Relaxed structures: La2O2S

Biaxial strain was applied to La2O2S in the (0001) plane. Positive strain is tensile. The atoms and the rest of the lattice relaxed, so that the only stress is the imposed one.

La2O2S (P-3m1), +1.5% biaxial strain in the (0001) plane, relaxed in PBEsol (VASP):
{"group": "P-3m1", "cell": {"a": 4.076, "c": 6.781}, "sites": [["La", "2d", "1/3", "2/3", 0.2202], ["O", "2d", "1/3", "2/3", 0.871], ["S", "1b", 0, 0, 0.5]]}

La2O2S (P-3m1), +3% biaxial strain in the (0001) plane, relaxed in PBEsol (VASP):
{"group": "P-3m1", "cell": {"a": 4.136, "c": 6.691}, "sites": [["La", "2d", "1/3", "2/3", 0.2202], ["O", "2d", "1/3", "2/3", 0.8707], ["S", "1b", 0, 0, 0.5]]}

La2O2S (P-3m1), +4.5% biaxial strain in the (0001) plane, relaxed in PBEsol (VASP):
{"group": "P-3m1", "cell": {"a": 4.196, "c": 6.599}, "sites": [["La", "2d", "1/3", "2/3", 0.2204], ["O", "2d", "1/3", "2/3", 0.8704], ["S", "1b", 0, 0, 0.5]]}

La2O2S (P-3m1), +4.5% biaxial strain in the (0001) plane, other dimensions held, relaxed in PBEsol (VASP):
{"group": "P-3m1", "cell": {"a": 4.196, "c": 6.872}, "sites": [["La", "2d", "1/3", "2/3", 0.2165], ["O", "2d", "1/3", "2/3", 0.8749], ["S", "1b", 0, 0, 0.5]]}
